Relaxed structures: GeSi3O8

In GeSi3O8, one Si atom in 6 (site 2 of 2) was replaced by B or Ga. All runs used one cell of 24 atoms, in which the atoms and the lattice relaxed.

B substituting for Si (site 2 of 2) in GeSi3O8 (C2), 1 in 6, spin-polarized, relaxed in PBEsol (Quantum ESPRESSO) (doubtful):
24
Lattice="0.0016 6.94 -0.0211 -6.9813 -0.0017 -0.0164 -3.4752 -3.4917 6.7868" pbc="T T T"
O -4.956 6.505 0.257
O -1.237 3.27 0.372
O -3.288 4.552 1.34
O -6.446 1.39 1.418
Si -5.642 0.001 1.693
Si -2.151 3.445 1.705
O -2.874 2.048 2.097
O -6.684 -1.131 2.201
O -4.561 0.212 2.883
O -8.291 3.918 2.994
Si -3.389 1.21 3.388
Si -7.066 4.877 3.447
O -2.183 0.276 3.933
O -5.809 3.943 3.86
O -3.958 2.184 4.544
O -7.499 -1.201 4.792
B -8.312 -0.017 5.044
Si -4.83 3.447 5.057
O -7.351 1.094 5.187
O -3.792 -2.296 5.44
O -9.032 -0.171 6.3
O -5.679 3.029 6.384
Ge -10.335 -1.247 6.736
Ge -7.06 1.995 6.685

Ga substituting for Si (site 2 of 2) in GeSi3O8 (C2), 1 in 6, relaxed in PBEsol (Quantum ESPRESSO) (doubtful):
24
Lattice="0.0219 7.1812 0.0014 -7.1708 -0.022 0.0019 -3.598 -3.6003 6.9929" pbc="T T T"
Ge -0.073 2.141 0.002
O -1.476 3.128 0.375
O -4.852 6.914 0.465
O -6.997 1.028 1.358
O -3.155 4.888 1.41
Si -2.193 3.623 1.749
Si -5.8 0.004 1.771
O -3.126 2.438 2.34
O -6.457 5.812 2.294
O -8.269 4.003 2.873
O -4.957 0.664 2.988
Si -3.626 1.432 3.515
Si -7.044 4.876 3.488
O -2.498 0.331 3.825
O -5.881 3.829 3.94
O -7.512 -1.468 4.78
O -4 2.274 4.859
Ga -8.579 -0.075 5.239
Si -4.942 3.547 5.235
O -4.015 -2.335 5.516
O -7.524 1.39 5.535
O -5.76 3.26 6.615
O -9.464 -0.456 6.799
Ge -7.143 2.245 6.986
